Crystal record: Fe2PdPt5 (Fmmm)

Fe2PdPt5 was built from FePd3 (Pmmm; itself made from CoPt by substitution) by replacing 83.3% of the Pd by Pt in an ordered pattern.

How was it computed?
The geometry is from PBE (VASP, 450 eV cutoff) under symmetry constraints. Single-point runs followed with r2SCAN (our DFT code). Values from the machine-learned potential SevenNet-l3i5 follow a separate relaxation.

Computing times, on virtual CPUs of a shared Intel Xeon (Granite Rapids) server
Method | k-points | One run
PBE (VASP) | 9×9×9 | not given
r2SCAN (our DFT code) | 9×9×9 | 1.9 min on 8 CPUs
SevenNet-l3i5 | n/a | under 1 s on 1 CPU
One run is the wall time to compute the 8-atom cell from scratch, at fixed geometry with those k-points, plus any analysis of its bands, orbitals and charges, which differs between methods.

Bulk Fe2PdPt5 was computed with parallel spins. At its relaxed geometry under PBE, one antiparallel start ends about 115 meV per magnetic atom higher, and no other order was tried.

Where are the atoms?
The crystal is orthorhombic (Fmmm). Its primitive cell in POSCAR format:
Fe2PdPt5
1.0
-2.7487 3.8667 0
-2.7487 -3.8667 0
2.7487 0 5.5863
Fe Pt Pd
2 5 1
Direct
0.0013 0.0013 0.0026
0.4987 0.4987 0.9974
0.1206 0.6206 0.2412
0.6206 0.1206 0.2412
0.25 0.25 0.5
0.3794 0.8794 0.7588
0.8794 0.3794 0.7588
0.75 0.75 0.5

What does the calculation predict?
Formation energy (eV/atom): PBE gives −0.163, SevenNet-l3i5 gives −0.113
Spin moment per atom (μB): PBE gives 0.96, r2SCAN gives 1.05
Volume per atom (Å³): PBE gives 14.84, SevenNet-l3i5 gives 14.82
Bulk modulus (GPa): SevenNet-l3i5 gives 232

It has no band gap in PBE, and the states at the Fermi level are mainly Pt d and Fe d.

What is known of its stability?
At 0 K, SevenNet-l3i5 finds no imaginary vibration in a supercell of 64 atoms. Its PBE energy of mixing from FePd3 and FePt3 in the Pmmm structure is −23 meV/atom.